Relaxed structures: PbSi4C5

A uniaxial stress strained PbSi4C5 along [0001]. Positive strain is tensile. Indices refer to the conventional cell of the ordered crystal (R3m). The atoms and the rest of the lattice relaxed, so that the only stress is the imposed one.

PbSi4C5 (R3m), -1% uniaxial strain along [0001], relaxed in PBE (VASP):
{"group": "R3m", "cell": {"a": 3.223, "c": 39.57}, "sites": [["C", "3a", 0, 0, 0.0036], ["C", "3a", 0, 0, 0.1907], ["C", "3a", 0, 0, 0.3998], ["C", "3a", 0, 0, 0.6085], ["C", "3a", 0, 0, 0.796], ["Pb", "3a", 0, 0, 0.5504], ["Si", "3a", 0, 0, 0.1446], ["Si", "3a", 0, 0, 0.3522], ["Si", "3a", 0, 0, 0.7484], ["Si", "3a", 0, 0, 0.9559]]}

PbSi4C5 (R3m), -0.5% uniaxial strain along [0001], relaxed in PBE (VASP):
{"group": "R3m", "cell": {"a": 3.221, "c": 39.77}, "sites": [["C", "3a", 0, 0, 0.2041], ["C", "3a", 0, 0, 0.3915], ["C", "3a", 0, 0, 0.6003], ["C", "3a", 0, 0, 0.8094], ["C", "3a", 0, 0, 0.9965], ["Pb", "3a", 0, 0, 0.4495], ["Si", "3a", 0, 0, 0.044], ["Si", "3a", 0, 0, 0.2516], ["Si", "3a", 0, 0, 0.6477], ["Si", "3a", 0, 0, 0.8554]]}

PbSi4C5 (R3m), +0.5% uniaxial strain along [0001], relaxed in PBE (VASP):
{"group": "R3m", "cell": {"a": 3.217, "c": 40.17}, "sites": [["C", "3a", 0, 0, 0.2042], ["C", "3a", 0, 0, 0.3914], ["C", "3a", 0, 0, 0.6003], ["C", "3a", 0, 0, 0.8096], ["C", "3a", 0, 0, 0.9965], ["Pb", "3a", 0, 0, 0.4495], ["Si", "3a", 0, 0, 0.0439], ["Si", "3a", 0, 0, 0.2515], ["Si", "3a", 0, 0, 0.6476], ["Si", "3a", 0, 0, 0.8554]]}

PbSi4C5 (R3m), +1% uniaxial strain along [0001], relaxed in PBE (VASP):
{"group": "R3m", "cell": {"a": 3.215, "c": 40.369}, "sites": [["C", "3a", 0, 0, 0.0035], ["C", "3a", 0, 0, 0.1903], ["C", "3a", 0, 0, 0.3996], ["C", "3a", 0, 0, 0.6086], ["C", "3a", 0, 0, 0.7957], ["Pb", "3a", 0, 0, 0.5505], ["Si", "3a", 0, 0, 0.1446], ["Si", "3a", 0, 0, 0.3524], ["Si", "3a", 0, 0, 0.7485], ["Si", "3a", 0, 0, 0.9562]]}

PbSi4C5 (R3m), +1% uniaxial strain along [0001], other dimensions held, relaxed in PBE (VASP):
{"group": "R3m", "cell": {"a": 3.219, "c": 40.369}, "sites": [["C", "3a", 0, 0, 0.0035], ["C", "3a", 0, 0, 0.1903], ["C", "3a", 0, 0, 0.3996], ["C", "3a", 0, 0, 0.6086], ["C", "3a", 0, 0, 0.7957], ["Pb", "3a", 0, 0, 0.5505], ["Si", "3a", 0, 0, 0.1446], ["Si", "3a", 0, 0, 0.3524], ["Si", "3a", 0, 0, 0.7485], ["Si", "3a", 0, 0, 0.9562]]}
